Computed properties of Ba2AuP (R-3m)

The starting structure is a calculated one from the Alexandria database (agm003191284).

Method
r2SCAN: meta-GGA DFT (VASP), gave the structure
HSE06: hybrid DFT (VASP), at the r2SCAN geometry

Computing times, on virtual CPUs of a shared Intel Xeon server
Method | k-points | One run
r2SCAN (VASP) | 8×8×8 | not given
r2SCAN+D3(BJ) (GPAW) | 8×8×8 | 15 min on 2 CPUs
HSE06 (VASP) | 4×4×4 | not given
DD-RSH-CAM (VASP) | 4×4×4 | not given
One run is the wall time to compute the 4-atom cell from scratch, at fixed geometry with those k-points, plus any analysis of its bands, orbitals and charges, which differs between methods. One run of DD-RSH-CAM (VASP) leaves out the run for its permittivity.

The formation energy's elemental references include orthorhombic P. A mobility here is the drift mobility that phonons alone allow, with no impurities, defects or alloy disorder; a Hall mobility can be 0.6 to 2 times that. It is from the Boltzmann equation at the r2SCAN geometry, with bands fitted to a separate HSE06 run and spin–orbit coupling added. The phonons and couplings are PBEsol's, as the program for them takes no meta-GGA. The phonons are adjusted to match the speeds of sound and zone-centre vibrations of r2SCAN (VASP), and PBEsol's permittivity is lowered by a rule tuned to measured ones. In tests with r2SCAN the mobility was 0.7 to 1.2 times the highest measured one for the purest crystals (Si, Ge, GaAs and InP). Across 33 crystals this ratio was typically 1.3, as it was with PBEsol, and between 0.8 and 5 in four cases out of five. A change of under about 10% can be numerical.

Structure
The crystal is trigonal (R-3m). Its primitive cell in POSCAR format:
Ba2AuP
1.0
2.3524 4.0745 0
-2.3524 4.0745 0
0 -2.7163 7.6614
P Ba Au
1 2 1
Direct
0.5 0.5 0.5
0.2398 0.2398 0.7195
0.7602 0.7602 0.2805
0 0 0

Properties
Property | r2SCAN | HSE06
Band gap (eV) | 0.87 | 1.20
Formation energy (eV/atom) | −1.053 | n/a
Volume per atom (Å³) | 36.72 | n/a
Electron mobility at 300 K (mean over directions), in cm²/(V s) | 134 | n/a

In r2SCAN the valence edge is mainly P p.

Stability
At 0 K, r2SCAN finds no imaginary vibration at the zone centre.